Tetragonal Ir2CoCuAl2 from first principles

Ir2CoCuAl2 was derived from Ru2NiCuAl2 (P4mm; itself made from RuAl by substitution) by replacing Ru by Ir, then replacing Ni by Co.

Structure relaxed by PBEsol in the program VASP. Relaxed separately: the machine-learned potential PET-OMat-S.

Computing times, on virtual CPUs of a shared Intel Xeon server
Method | k-points | One run
PBEsol (VASP) | 10×10×2 | 4 min on 8 CPUs
PET-OMat-S | n/a | under 1 s on 1 CPU
One run is the wall time to compute the 12-atom cell from scratch, at fixed geometry with those k-points, plus any analysis of its bands, orbitals and charges, which differs between methods.

The density of states is a broadened average over interpolated bands, and can be 20% or more from the value at the Fermi level itself. The spins were started parallel, and another order may lie lower.

{"space_group": "P4mm (No. 99)", "abc_angstrom": [2.937, 2.937, 17.421], "angles": [90, 90, 90], "sites": [["Al", "1a", 0, 0, 0.0061], ["Al", "1a", 0, 0, 0.1646], ["Al", "1a", 0, 0, 0.3412], ["Al", "1a", 0, 0, 0.6618], ["Co", "1b", 0.5, 0.5, 0.0871], ["Co", "1b", 0.5, 0.5, 0.4165], ["Cu", "1a", 0, 0, 0.4892], ["Cu", "1a", 0, 0, 0.8353], ["Ir", "1b", 0.5, 0.5, 0.2514], ["Ir", "1b", 0.5, 0.5, 0.5754], ["Ir", "1b", 0.5, 0.5, 0.7475], ["Ir", "1b", 0.5, 0.5, 0.924]]}

Property | PBEsol | PET-OMat-S
Formation energy (eV/atom) | −0.460 | −0.470
Spin moment per atom (μB) | 0.04 | n/a
Volume per atom (Å³) | 12.52 | 12.92
Bulk modulus (GPa) | n/a | 203
Density of states within 0.4 eV of E_F (states/eV per atom) | 0.75 | n/a

It has no band gap in PBEsol, and the states at the Fermi level are mainly Ir d and Co d.

At 0 K, PET-OMat-S finds no imaginary vibration in a supercell of 48 atoms.